Relaxed structures from a DFT study of Al on As's site in As2Se3 (C2/m)

They can include metastable forms and reference structures, such as a clean host or a free molecule. Learned potentials proposed many of the starting structures, and made any amorphous part.

A periodic cell (AlAs19Se30, charge -2), relaxed in r2SCAN+rVV10 with forces of up to 0.18 eV/Å left:
50
Lattice="-0.8078 0 9.4708 6.8407 -9.333 0.0162 6.8407 9.333 0.0162" pbc="T T T"
Se 4.947 -1.821 0.28
Se 11.852 0.002 0.319
Se 4.947 1.826 0.28
Se 5.021 -5.488 0.378
Se 5.02 5.492 0.381
As 9.55 -3.648 1.345
As 9.557 0.004 1.287
As 9.55 3.654 1.345
As 2.585 -1.843 1.458
As 2.584 1.848 1.46
Se 7.052 -3.668 2.726
Se 7.055 0.001 2.684
Se 7.054 3.672 2.723
Se 7.115 -7.479 2.883
Se 7.115 7.481 2.883
Se 10.289 -1.82 3.175
Se 3.468 0.002 3.207
Se 10.289 1.823 3.179
Se 3.405 -3.761 3.26
Se 3.401 3.763 3.26
As 8.033 1.847 4.05
As 7.993 -5.56 4.135
As 8.035 -1.842 4.052
As 7.997 5.564 4.134
Al 1.418 0.001 4.494
As 4.674 -1.856 5.308
As 12.734 0.001 5.287
As 4.674 1.861 5.311
As 4.838 -5.631 5.436
As 4.84 5.635 5.437
Se 2.397 -1.831 6.16
Se 2.397 1.835 6.162
Se 9.424 -3.644 6.258
Se 9.424 3.648 6.26
Se 9.476 0.001 6.394
Se 5.707 -3.686 6.715
Se 5.623 0.002 6.701
Se 5.71 3.69 6.714
Se 5.94 -7.43 6.846
Se 5.94 7.431 6.848
As 10.12 -1.718 8.006
As 10.122 1.721 8.007
As 3.22 0.001 8.217
As 3.29 -3.771 8.325
As 3.289 3.772 8.328
Se 7.851 -1.877 9.16
Se 7.852 1.88 9.162
Se 7.815 -5.57 9.267
Se 0.899 0 9.299
Se 7.816 5.569 9.268

A periodic cell (AlAs19Se30), relaxed in r2SCAN+rVV10 with forces of up to 0.14 eV/Å left:
50
Lattice="-0.8078 0 9.4708 6.8407 -9.333 0.0162 6.8407 9.333 0.0162" pbc="T T T"
Se 5.017 -5.533 0.276
Se 4.927 -1.859 0.282
Se 11.911 0.002 0.312
Se 4.927 1.864 0.281
Se 5.016 5.539 0.277
As 9.447 -3.739 1.335
As 9.446 3.743 1.336
As 2.653 -1.825 1.431
As 9.56 0.001 1.355
As 2.653 1.83 1.43
Se 7.117 -3.732 2.715
Se 7.169 0.002 2.678
Se 7.117 3.735 2.715
Se 3.707 0.002 3.019
Se 7.159 -7.622 3.079
Se 7.159 7.626 3.079
Se 3.462 -3.726 3.18
Se 10.328 -1.86 3.226
Se 10.328 1.861 3.228
Se 3.462 3.729 3.178
As 8.087 -1.867 4.079
As 8.086 1.87 4.079
As 8.094 -5.618 4.191
As 8.094 5.622 4.193
Al 1.699 0.002 4.314
As 4.783 -1.853 5.34
As 4.781 1.856 5.34
As 4.785 -5.608 5.411
As 11.602 0.003 5.411
As 4.785 5.611 5.411
Se 2.433 -1.779 6.084
Se 2.433 1.784 6.086
Se 9.396 -3.681 6.288
Se 9.396 3.684 6.289
Se 9.397 0.002 6.357
Se 5.705 -3.665 6.744
Se 5.728 0.001 6.702
Se 5.705 3.669 6.742
Se 5.771 -7.466 6.777
Se 5.771 7.471 6.775
As 3.259 -3.796 8.24
As 10.175 -1.836 8.195
As 3.226 0 8.231
As 10.175 1.839 8.195
As 3.26 3.797 8.24
Se 7.79 -5.543 9.245
Se 7.841 -1.837 9.207
Se 0.955 0 9.221
Se 7.841 1.84 9.207
Se 7.789 5.544 9.247

A periodic cell (AlAs19Se30, charge -1, net moment 1 μB), relaxed in r2SCAN+rVV10:
50
Lattice="-0.8078 0 9.4708 6.8407 -9.333 0.0162 6.8407 9.333 0.0162" pbc="T T T"
Se 5.02 -5.488 0.343
Se 4.939 -1.837 0.282
Se 11.874 0.002 0.327
Se 4.937 1.841 0.284
Se 5.018 5.493 0.346
As 9.521 -3.666 1.33
As 9.567 0.003 1.308
As 9.521 3.671 1.329
As 2.614 -1.843 1.468
As 2.612 1.85 1.468
Se 7.087 0.001 2.647
Se 7.071 -3.678 2.712
Se 7.072 3.682 2.71
Se 7.127 -7.509 2.959
Se 7.129 7.511 2.958
Se 3.429 -3.774 3.24
Se 10.289 -1.82 3.183
Se 3.521 0.002 3.172
Se 10.287 1.822 3.186
Se 3.426 3.775 3.238
As 8.036 -1.836 4.04
As 8.033 1.84 4.039
As 8.032 -5.552 4.167
As 8.034 5.556 4.167
Al 1.423 0 4.417
As 4.654 -1.842 5.268
As 4.655 1.847 5.27
As 4.834 -5.6 5.434
As 4.836 5.604 5.435
As 12.441 0.001 5.463
Se 2.347 -1.799 6.113
Se 2.349 1.803 6.116
Se 9.429 -3.644 6.27
Se 9.615 0.001 6.347
Se 9.428 3.647 6.272
Se 5.631 0.002 6.639
Se 5.692 -3.66 6.7
Se 5.694 3.663 6.701
Se 5.929 -7.404 6.905
Se 5.929 7.407 6.906
As 10.155 -1.751 8.064
As 10.157 1.754 8.064
As 3.271 -3.786 8.29
As 3.223 0.001 8.254
As 3.272 3.787 8.293
Se 7.86 -1.853 9.139
Se 7.86 1.856 9.139
Se 7.804 -5.554 9.274
Se 0.92 0 9.304
Se 7.804 5.554 9.274

A periodic cell (AlAs19Se30, charge -2), relaxed in r2SCAN+rVV10:
50
Lattice="-0.8078 0 9.4708 6.8407 -9.333 0.0162 6.8407 9.333 0.0162" pbc="T T T"
Se 5.091 -1.804 0.196
Se 5.086 1.809 0.2
Se 4.963 -5.645 0.357
Se 11.709 0 0.395
Se 4.955 5.645 0.359
As 2.812 -1.795 1.211
As 2.809 1.794 1.214
As 9.495 -3.807 1.35
As 9.373 0.001 1.318
As 9.503 3.81 1.347
Se 7.109 -7.497 2.696
Se 6.985 -3.839 2.688
Se 6.914 -0.002 2.74
Se 6.992 3.836 2.686
Se 7.11 7.491 2.694
Se 3.456 -3.75 3.172
Se 10.105 -1.868 3.178
Se 3.479 0 3.184
Se 10.109 1.865 3.179
Se 3.45 3.748 3.169
As 8.042 -5.647 4.026
As 7.857 -1.909 4.009
As 1.234 -0.002 4.016
As 7.861 1.914 4.007
As 8.049 5.649 4.024
As 4.88 -5.719 5.448
As 11.625 -0.003 5.439
As 4.872 5.713 5.443
As 5.093 -2.046 5.58
As 5.077 2.048 5.571
Se 9.443 -3.715 6.298
Se 2.806 -1.842 6.326
Se 9.374 0 6.285
Se 2.792 1.843 6.327
Se 9.45 3.715 6.298
Se 5.781 -7.57 6.78
Se 5.867 -3.992 6.84
Se 5.779 0.015 6.788
Se 5.863 3.991 6.837
Se 5.78 7.56 6.777
Al 3.538 0.002 8.009
As 3.373 -3.78 8.141
As 3.365 3.778 8.145
As 10.076 -1.848 8.219
As 10.078 1.846 8.219
Se 7.891 -5.662 9.125
Se 7.779 -1.9 9.139
Se 1.196 -0.003 9.065
Se 7.78 1.903 9.14
Se 7.896 5.658 9.122

A periodic cell (AlAs19Se30), relaxed in r2SCAN+rVV10:
50
Lattice="-0.8078 0 9.4708 6.8407 -9.333 0.0162 6.8407 9.333 0.0162" pbc="T T T"
Se 5.073 -1.799 0.241
Se 5.072 1.801 0.239
Se 5.04 -5.615 0.339
Se 5.04 5.614 0.339
Se 11.846 0 0.356
As 9.561 -3.728 1.325
As 2.768 -1.843 1.28
As 9.534 0.001 1.329
As 2.768 1.843 1.28
As 9.562 3.728 1.326
Se 7.082 -7.48 2.71
Se 7.052 -3.766 2.716
Se 7.031 -0.001 2.738
Se 7.052 3.764 2.717
Se 7.082 7.478 2.71
Se 10.262 -1.865 3.229
Se 3.483 -0.002 3.245
Se 10.263 1.861 3.229
Se 3.472 -3.733 3.252
Se 3.471 3.73 3.251
As 8.054 -5.626 4.082
As 8.017 -1.887 4.068
As 1.22 -0.002 4.052
As 8.017 1.884 4.068
As 8.056 5.624 4.082
As 4.83 -5.612 5.41
As 4.828 -1.884 5.38
As 4.828 1.882 5.381
As 4.829 5.611 5.409
As 11.683 0 5.455
Se 9.448 -3.735 6.324
Se 9.446 -0.001 6.33
Se 9.449 3.735 6.325
Se 2.646 -1.793 6.393
Se 2.645 1.79 6.393
Se 5.828 -3.74 6.745
Se 5.827 3.738 6.745
Se 5.802 -7.473 6.801
Se 5.645 -0.001 6.843
Se 5.803 7.472 6.799
Al 3.378 0 8.12
As 3.406 -3.732 8.195
As 10.198 -1.864 8.186
As 10.198 1.861 8.186
As 3.407 3.732 8.193
Se 7.913 -5.628 9.187
Se 7.869 -1.888 9.192
Se 1.118 -0.003 9.173
Se 7.869 1.884 9.192
Se 7.912 5.623 9.186

A periodic cell (AlAs19Se30, charge -2), relaxed in r2SCAN+rVV10:
50
Lattice="-0.8078 0 9.4708 6.8407 -9.333 0.0162 6.8407 9.333 0.0162" pbc="T T T"
Se 5.021 -1.761 0.114
Se 5.032 1.825 0.129
Se 5.016 -5.558 0.291
Se 11.847 0.015 0.291
Se 5.015 5.691 0.315
As 9.567 -3.704 1.22
As 2.723 -1.843 1.151
As 2.771 1.86 1.275
As 9.568 0.124 1.474
As 9.621 3.614 1.464
Se 7.195 -7.457 2.747
Se 6.996 0.013 2.692
Se 6.983 3.779 2.713
Se 7.065 -3.739 2.798
Se 7.148 7.492 2.775
Se 10.36 1.886 3.032
Se 3.597 0.016 3.189
Se 3.561 3.756 3.209
Se 3.484 -3.745 3.3
Se 10.264 -1.795 3.282
As 8.186 -5.616 4.142
As 8.015 -1.871 4.102
As 1.366 0.044 4.076
As 8.06 5.61 4.117
As 7.386 1.888 4.224
As 4.997 1.893 5.116
As 4.765 -1.899 5.294
As 4.74 5.632 5.316
As 4.69 -5.601 5.365
As 11.544 0.021 5.423
Se 9.351 -3.705 6.225
Se 2.576 -1.788 6.281
Se 9.322 3.737 6.349
Se 9.334 0.049 6.371
Se 2.359 1.806 6.511
Se 5.739 3.742 6.65
Se 5.753 -3.759 6.665
Se 5.605 0.036 6.731
Se 5.741 7.497 6.697
Se 5.691 -7.448 6.759
Al 3.345 0.046 7.99
As 3.253 3.585 7.968
As 3.291 -3.769 8.176
As 10.133 1.853 8.164
As 10.153 -1.842 8.267
Se 7.841 5.734 9.11
Se 7.855 -5.599 9.236
Se 7.84 -1.933 9.156
Se 1.101 0.017 9.174
Se 7.839 1.905 9.256

A periodic cell (AlAs39Se60, charge -2), relaxed in r2SCAN+rVV10:
100
Lattice="-13.6814 0 -0.0324 -6.0329 9.333 -9.487 -6.0329 -9.333 -9.487" pbc="T T T"
Se -13.854 -0.01 -18.746
As -16.135 0.11 -17.54
Se -11.793 1.861 -16.286
Se -11.849 -1.855 -16.233
Se -18.693 -0.014 -16.237
Se -15.285 1.863 -15.979
Se -22.268 0.01 -15.873
Se -15.421 -1.822 -15.728
As -10.855 -3.741 -14.854
As -10.821 0.004 -14.898
As -10.792 3.73 -14.859
As -17.656 -1.875 -14.839
As -18.135 1.843 -14.687
As -20.532 1.859 -13.814
As -14.134 -3.741 -13.657
As -20.966 -1.883 -13.695
As -14.151 -0.008 -13.593
As -14.134 3.737 -13.61
Se -9.532 5.544 -12.758
Se -9.537 -5.603 -12.722
Se -16.352 -3.727 -12.68
Se -9.475 -1.769 -12.676
Se -16.374 0.007 -12.623
Se -16.354 3.71 -12.645
Se -9.633 1.769 -12.481
Se -13.112 -5.601 -12.293
Se -19.957 -3.736 -12.323
Se -13.119 -1.846 -12.266
Se -19.938 3.718 -12.293
Se -13.095 5.573 -12.266
Se -20.057 -0.006 -12.209
Se -13.165 1.856 -12.175
Al -8.742 0.032 -10.955
As -8.827 3.524 -10.986
As -8.738 -7.484 -10.82
As -15.537 -5.618 -10.818
As -8.753 -3.73 -10.802
As -15.572 -1.86 -10.812
As -15.529 1.859 -10.826
As -15.571 5.576 -10.814
As -8.717 7.409 -10.729
Se -17.886 -5.596 -9.855
Se -11.07 -3.646 -9.86
Se -17.895 5.594 -9.857
Se -11.032 -7.476 -9.766
Se -17.901 -1.876 -9.838
Se -11.029 -0.01 -9.783
Se -17.93 1.872 -9.802
Se -11.05 7.367 -9.824
Se -11.087 3.704 -9.737
Se -7.88 -1.788 -9.365
Se -7.876 1.776 -9.32
Se -14.667 -7.469 -9.209
Se -7.82 -5.573 -9.24
Se -14.683 -3.741 -9.178
Se -14.697 -0.009 -9.166
Se -14.698 3.725 -9.167
Se -7.836 5.656 -9.165
Se -14.686 7.453 -9.172
As -10.21 -1.872 -8.308
As -10.154 5.595 -8.261
As -17.044 -7.472 -8.21
As -17.009 -3.749 -8.21
As -17.036 0.004 -8.206
As -10.152 1.823 -8.215
As -17.049 3.697 -8.227
As -17.01 7.478 -8.21
As -10.072 -5.729 -8.036
Se -12.596 -1.905 -6.759
Se -12.665 -5.616 -6.722
Se -5.79 -3.745 -6.717
Se -5.799 -0.01 -6.708
Se -12.609 1.857 -6.734
Se -5.812 3.738 -6.724
Se -12.624 5.601 -6.718
Se -16.225 -5.628 -6.37
Se -16.247 1.865 -6.365
Se -9.351 -3.798 -6.252
Se -16.232 -1.881 -6.342
Se -9.356 -0.022 -6.266
Se -9.352 3.727 -6.253
Se -16.253 5.626 -6.298
As -11.591 -3.759 -5.361
As -11.596 -0.023 -5.383
As -11.598 3.728 -5.37
As -4.774 -1.883 -5.338
As -4.779 1.854 -5.333
As -14.945 -3.761 -4.205
As -8.077 -1.881 -4.154
As -14.93 -0.024 -4.172
As -8.111 1.858 -4.195
As -14.944 3.729 -4.186
Se -10.304 -1.887 -3.192
Se -3.489 0 -3.227
Se -10.314 1.851 -3.172
Se -13.923 -1.904 -2.83
Se -7.069 -0.016 -2.794
Se -13.923 1.858 -2.822
As -9.498 0 -1.335
Se -11.849 -0.012 -0.372

A periodic cell (AlAs39Se60), relaxed in r2SCAN+rVV10:
100
Lattice="-13.6814 0 -0.0324 -6.0329 9.333 -9.487 -6.0329 -9.333 -9.487" pbc="T T T"
Se -13.88 0.001 -18.653
As -16.21 0.003 -17.692
Se -11.832 -1.863 -16.24
Se -18.682 0.001 -16.239
Se -11.833 1.866 -16.239
Se -15.43 -1.867 -15.816
Se -22.273 0.001 -15.822
Se -15.43 1.867 -15.816
As -10.838 -3.741 -14.864
As -17.665 -1.876 -14.888
As -10.834 0.001 -14.871
As -17.664 1.877 -14.889
As -10.84 3.743 -14.865
As -14.094 -3.737 -13.617
As -20.923 -1.879 -13.642
As -14.101 0 -13.598
As -20.921 1.88 -13.641
As -14.095 3.736 -13.618
Se -9.476 -5.594 -12.669
Se -16.323 -3.733 -12.671
Se -16.337 -0.001 -12.662
Se -16.322 3.731 -12.67
Se -9.477 5.594 -12.668
Se -9.428 -1.794 -12.589
Se -9.427 1.793 -12.589
Se -19.907 -3.734 -12.278
Se -19.906 3.736 -12.278
Se -13.081 -5.598 -12.243
Se -13.097 -1.862 -12.228
Se -20.048 0 -12.16
Se -13.096 1.86 -12.229
Se -13.081 5.596 -12.243
Al -8.67 -0.002 -10.872
As -8.703 -7.457 -10.8
As -15.54 -5.602 -10.814
As -8.672 -3.725 -10.786
As -15.537 -1.868 -10.813
As -15.534 1.865 -10.813
As -8.674 3.721 -10.787
As -15.538 5.598 -10.813
As -8.704 7.452 -10.798
Se -10.985 0.001 -9.851
Se -11.034 -7.456 -9.825
Se -17.875 -5.597 -9.832
Se -11.019 -3.72 -9.835
Se -17.881 -1.874 -9.816
Se -17.88 1.876 -9.816
Se -11.019 3.718 -9.837
Se -17.874 5.595 -9.831
Se -11.034 7.456 -9.824
Se -7.837 -1.794 -9.266
Se -7.838 1.793 -9.266
Se -14.672 -7.466 -9.18
Se -7.821 -5.595 -9.161
Se -14.668 -3.731 -9.185
Se -14.671 0 -9.178
Se -14.666 3.731 -9.186
Se -7.822 5.595 -9.16
Se -14.671 7.467 -9.18
As -17.007 -7.465 -8.206
As -10.155 -5.581 -8.184
As -17.003 -3.72 -8.21
As -10.151 -1.825 -8.244
As -16.996 0.002 -8.192
As -10.153 1.829 -8.242
As -17.002 3.723 -8.21
As -10.154 5.585 -8.182
As -17.006 7.47 -8.205
Se -12.627 -5.59 -6.774
Se -12.618 -1.863 -6.785
Se -12.619 1.865 -6.785
Se -12.627 5.592 -6.773
Se -5.786 -3.732 -6.74
Se -5.783 0.001 -6.725
Se -5.784 3.734 -6.74
Se -16.237 -5.618 -6.298
Se -9.373 -3.737 -6.32
Se -16.223 -1.868 -6.337
Se -9.376 0.001 -6.335
Se -16.221 1.867 -6.336
Se -9.374 3.739 -6.319
Se -16.234 5.619 -6.297
As -11.612 -3.719 -5.407
As -4.773 -1.864 -5.357
As -11.618 0.001 -5.419
As -4.77 1.865 -5.355
As -11.612 3.72 -5.407
As -14.893 -3.729 -4.152
As -14.893 3.728 -4.153
As -8.05 -1.867 -4.126
As -14.883 -0.001 -4.139
As -8.051 1.866 -4.125
Se -10.283 -1.867 -3.188
Se -3.441 -0.001 -3.176
Se -10.284 1.866 -3.188
Se -13.885 -1.869 -2.773
Se -13.883 1.866 -2.773
Se -7.046 -0.001 -2.746
As -9.501 -0.003 -1.327
Se -11.842 -0.001 -0.342

A periodic cell (AlAs19Se30), relaxed in HSE06:
50
Lattice="-0.8078 0 9.4708 6.8407 -9.333 0.0162 6.8407 9.333 0.0162" pbc="T T T"
Se 5.042 -1.802 0.217
Se 5.042 1.803 0.217
Se 5.023 -5.608 0.318
Se 11.824 0 0.337
Se 5.023 5.607 0.318
As 9.584 -3.732 1.332
As 2.779 -1.83 1.277
As 9.554 0.001 1.333
As 2.778 1.832 1.277
As 9.584 3.733 1.333
Se 7.128 -7.469 2.724
Se 7.084 -3.756 2.732
Se 7.084 3.754 2.733
Se 7.129 7.466 2.724
Se 7.059 -0.001 2.756
Se 10.272 -1.866 3.223
Se 3.479 -0.002 3.243
Se 10.273 1.862 3.222
Se 3.475 -3.742 3.262
Se 3.475 3.738 3.261
As 1.234 -0.001 4.046
As 8.076 -5.61 4.081
As 8.041 -1.884 4.066
As 8.041 1.881 4.066
As 8.077 5.607 4.082
As 4.807 -5.607 5.41
As 4.788 -1.888 5.388
As 4.789 1.886 5.388
As 4.807 5.606 5.409
As 11.659 0 5.459
Se 9.439 -3.728 6.331
Se 9.441 -0.001 6.347
Se 9.44 3.727 6.332
Se 2.616 -1.811 6.39
Se 2.617 1.808 6.39
Se 5.801 -3.733 6.726
Se 5.8 3.732 6.726
Se 5.778 -7.47 6.779
Se 5.617 -0.001 6.829
Se 5.779 7.468 6.777
Al 3.381 -0.001 8.089
As 3.389 -3.733 8.191
As 10.184 -1.869 8.186
As 10.185 1.866 8.187
As 3.389 3.731 8.19
Se 7.938 -5.633 9.209
Se 7.899 -1.892 9.217
Se 1.139 -0.002 9.192
Se 7.899 1.888 9.218
Se 7.939 5.628 9.209

A periodic cell (AlAs19Se30, charge -2), relaxed in HSE06:
50
Lattice="-0.8078 0 9.4708 6.8407 -9.333 0.0162 6.8407 9.333 0.0162" pbc="T T T"
Se 5.007 -1.753 0.086
Se 5.025 1.819 0.088
Se 4.98 -5.531 0.279
Se 11.812 0.004 0.28
Se 5.006 5.709 0.322
As 2.741 -1.839 1.138
As 9.577 -3.706 1.215
As 2.795 1.857 1.271
As 9.59 0.143 1.484
As 9.633 3.596 1.452
Se 7.241 -7.455 2.749
Se 7.015 0.007 2.746
Se 7.087 -3.736 2.828
Se 6.991 3.783 2.77
Se 7.166 7.489 2.79
Se 10.39 1.892 3.014
Se 3.609 0.012 3.178
Se 3.573 3.764 3.21
Se 3.478 -3.765 3.322
Se 10.262 -1.769 3.297
As 8.214 -5.599 4.131
As 8.034 -1.869 4.119
As 1.392 0.031 4.05
As 8.073 5.612 4.13
As 7.379 1.888 4.261
As 4.998 1.893 5.109
As 4.741 -1.91 5.285
As 4.713 5.633 5.304
As 4.666 -5.594 5.397
As 11.51 0.015 5.447
Se 9.349 -3.707 6.21
Se 2.572 -1.779 6.264
Se 9.314 0.059 6.392
Se 9.308 3.737 6.364
Se 2.335 1.808 6.519
Se 5.751 -3.759 6.641
Se 5.721 3.74 6.61
Se 5.579 0.027 6.698
Se 5.727 7.496 6.668
Se 5.66 -7.455 6.763
Al 3.334 0.046 7.963
As 3.236 3.551 7.951
As 10.109 1.843 8.147
As 3.289 -3.758 8.167
As 10.151 -1.866 8.279
Se 7.864 5.765 9.099
Se 7.859 -1.961 9.163
Se 1.119 0.019 9.2
Se 7.882 -5.599 9.258
Se 7.848 1.907 9.267

A periodic cell (AlAs19Se30), relaxed in DD-RSH-CAM:
50
Lattice="-0.8078 0 9.4708 6.8407 -9.333 0.0162 6.8407 9.333 0.0162" pbc="T T T"
Se 5.049 -1.802 0.214
Se 5.049 1.803 0.214
Se 5.03 -5.609 0.316
Se 11.829 0 0.335
Se 5.03 5.609 0.315
As 9.579 -3.731 1.333
As 2.776 -1.833 1.28
As 9.549 0.001 1.335
As 2.776 1.835 1.281
As 9.58 3.732 1.334
Se 7.134 -7.469 2.726
Se 7.088 -3.756 2.73
Se 7.088 3.755 2.731
Se 7.135 7.466 2.726
Se 7.066 -0.001 2.755
Se 10.278 -1.867 3.229
Se 3.487 -0.001 3.249
Se 10.279 1.863 3.229
Se 3.483 -3.741 3.266
Se 3.483 3.737 3.265
As 8.078 -5.61 4.093
As 8.041 -1.885 4.078
As 1.236 -0.001 4.059
As 8.041 1.883 4.077
As 8.079 5.607 4.094
As 4.804 -5.606 5.399
As 4.784 -1.887 5.377
As 11.658 0 5.448
As 4.785 1.885 5.377
As 4.803 5.606 5.397
Se 9.431 -3.728 6.325
Se 9.437 -0.001 6.341
Se 9.432 3.727 6.327
Se 2.609 -1.811 6.385
Se 2.609 1.809 6.386
Se 5.795 -3.733 6.727
Se 5.794 3.732 6.727
Se 5.773 -7.469 6.779
Se 5.617 -0.001 6.826
Se 5.774 7.467 6.778
Al 3.383 -0.001 8.089
As 3.394 -3.734 8.188
As 10.189 -1.868 8.184
As 10.189 1.865 8.184
As 3.394 3.731 8.186
Se 7.932 -5.633 9.211
Se 7.892 -1.891 9.219
Se 1.137 -0.002 9.191
Se 7.892 1.887 9.22
Se 7.933 5.628 9.211

A periodic cell (AlAs19Se30, charge -2), relaxed in DD-RSH-CAM:
50
Lattice="-0.8078 0 9.4708 6.8407 -9.333 0.0162 6.8407 9.333 0.0162" pbc="T T T"
Se 5.015 -1.752 0.084
Se 5.029 1.826 0.097
Se 4.994 -5.547 0.275
Se 11.819 0.011 0.278
Se 5.008 5.701 0.311
As 9.572 -3.704 1.226
As 2.741 -1.834 1.15
As 2.788 1.861 1.275
As 9.581 0.148 1.483
As 9.627 3.593 1.458
Se 7.019 0.011 2.735
Se 7.237 -7.461 2.76
Se 7.096 -3.742 2.827
Se 6.994 3.777 2.765
Se 7.173 7.492 2.788
Se 10.399 1.893 3.03
Se 3.611 0.015 3.18
Se 3.573 3.762 3.207
Se 3.486 -3.765 3.31
Se 10.267 -1.774 3.288
As 8.216 -5.609 4.146
As 8.038 -1.874 4.123
As 1.395 0.032 4.075
As 8.077 5.615 4.137
As 7.403 1.884 4.269
As 4.973 1.886 5.09
As 4.739 -1.905 5.276
As 4.711 5.635 5.291
As 4.663 -5.599 5.376
As 11.511 0.015 5.431
Se 9.346 -3.715 6.215
Se 2.568 -1.785 6.264
Se 9.314 0.052 6.387
Se 9.306 3.741 6.359
Se 2.32 1.81 6.518
Se 5.73 -3.757 6.643
Se 5.703 3.733 6.601
Se 5.577 0.034 6.695
Se 5.711 7.489 6.677
Se 5.656 -7.454 6.753
Al 3.333 0.052 7.97
As 3.245 3.565 7.958
As 10.127 1.851 8.15
As 3.294 -3.758 8.165
As 10.153 -1.851 8.263
Se 7.861 5.757 9.117
Se 7.856 -1.942 9.174
Se 1.115 0.021 9.199
Se 7.88 -5.6 9.258
Se 7.855 1.9 9.264
